Relaxed structures: InAl3NAs3

One point defect at a time was put into InAl3NAs3: Al vacancy (site 1 of 2); As vacancy (site 1 of 2); In-on-As antisite (site 1 of 2). The perfect cell has 32 atoms. Its lattice was held, and the atoms relaxed.

A neutral Al vacancy (site 1 of 2) in InAl3NAs3 (Cm), 32-atom cell, spin-polarized, relaxed in PBEsol (VASP):
31
Lattice="-7.7788 0 0.0693 3.8399 -7.7196 5.319 3.8399 7.7196 5.319" pbc="T T T"
As 0.034 -2.032 1.423
As 0.034 2.032 1.423
As -3.877 -1.369 1.463
As -3.877 1.369 1.463
Al 1.978 -2.23 2.88
Al -1.88 -1.565 2.88
Al -1.88 1.565 2.88
Al 1.978 2.23 2.88
As -2.161 -3.87 3.876
N 2.049 -3.868 3.923
As -2.161 3.87 3.876
N 2.049 3.868 3.923
N -1.792 0 3.984
As 1.832 0 4.02
Al 3.53 -3.879 5.137
Al 3.53 3.879 5.137
In 0.123 -4.093 5.208
Al -0.345 0 5.196
In 0.123 4.093 5.208
In -3.614 0 5.355
As 3.806 -2.083 6.748
As -0.126 -1.932 6.706
As -0.126 1.932 6.706
As 3.806 2.083 6.748
Al 1.847 -1.571 8.11
Al 1.847 1.571 8.11
Al 5.773 -2.244 8.187
Al 5.773 2.244 8.187
N 1.777 0 9.033
As 5.684 0 9.349
In 0.31 0 10.557

A neutral As vacancy (site 1 of 2) in InAl3NAs3 (Cm), 32-atom cell, spin-polarized, relaxed in PBEsol (VASP):
31
Lattice="-7.7788 0 0.0693 3.8399 -7.7196 5.319 3.8399 7.7196 5.319" pbc="T T T"
Al -5.6 0 0.45
As -3.905 -1.691 1.354
As -3.905 1.691 1.354
Al -1.847 -1.545 2.744
Al -1.847 1.545 2.744
Al 2.052 -2.237 2.846
Al 2.052 2.237 2.846
As -2.056 -3.786 3.882
N -1.759 0 3.901
As -2.056 3.786 3.882
N 2.167 -3.761 4.007
As 1.932 0 3.975
N 2.167 3.761 4.007
Al -0.282 0 5.115
In 0.221 -3.899 5.222
Al 3.667 -3.824 5.228
Al 3.667 3.824 5.228
In 0.221 3.899 5.222
In -3.537 0 5.366
As 3.969 -5.889 6.559
As 3.969 5.889 6.559
As -0.012 -1.814 6.731
As -0.012 1.814 6.731
As 3.953 -2.019 6.934
As 3.953 2.019 6.934
Al 1.9 -1.585 8.236
Al 1.9 1.585 8.236
Al -1.78 -2.372 8.343
Al -1.78 2.372 8.343
N 1.68 0 9.255
In -0.758 0 9.714

A neutral In-on-As antisite (site 1 of 2) in InAl3NAs3 (Cm), 32-atom cell, spin-polarized, relaxed in PBEsol (VASP):
32
Lattice="-7.7788 0 0.0693 3.8399 -7.7196 5.319 3.8399 7.7196 5.319" pbc="T T T"
As -3.897 -1.787 1.403
As -3.897 1.787 1.403
Al 1.965 -2.173 2.838
Al -1.928 -1.591 2.84
Al -1.928 1.591 2.84
Al 1.965 2.173 2.838
As -2.102 -3.854 3.931
N 2.058 -3.712 3.946
N -1.838 0 3.929
N 2.058 3.712 3.946
As -2.102 3.854 3.931
As 1.814 0 3.99
Al 3.548 -3.838 5.12
Al 3.548 3.838 5.12
Al -0.375 0 5.155
In 0.19 -3.816 5.256
In -3.64 0 5.327
In 0.19 3.816 5.256
As 3.834 -5.665 6.725
As 3.834 5.665 6.725
As 3.814 -2.075 6.755
As -0.167 -1.785 6.8
As -0.167 1.785 6.8
As 3.814 2.075 6.755
Al 1.864 -1.608 8.143
Al 1.864 1.608 8.143
Al 5.752 -2.46 8.204
Al 5.752 2.46 8.204
In 5.714 0 9.144
N 2.004 0 9.186
Al 3.395 0 10.432
In 0.277 0 10.593
